Relaxed structures: NaBiSeTe

In NaBiSeTe, every Bi atom was replaced by Y, Sb or La. Each began in the structure of NaBiSeTe, and the atoms and the lattice relaxed within its symmetry.

NaSbSeTe (R3m), relaxed in PBE (VASP) (doubtful):
{"group": "R3m", "cell": {"a": 4.286, "c": 22.129}, "sites": [["Na", "3a", 0, 0, 0.5094], ["Sb", "3a", 0, 0, 0.9937], ["Se", "3a", 0, 0, 0.2548], ["Te", "3a", 0, 0, 0.7422]]}

NaYSeTe (R3m), held on the lattice of NaBiSeTe, relaxed in PBE (VASP) (doubtful):
{"group": "R3m", "cell": {"a": 4.366, "c": 22.204}, "sites": [["Na", "3a", 0, 0, 0.5044], ["Se", "3a", 0, 0, 0.2594], ["Te", "3a", 0, 0, 0.7425], ["Y", "3a", 0, 0, 0.9937]]}
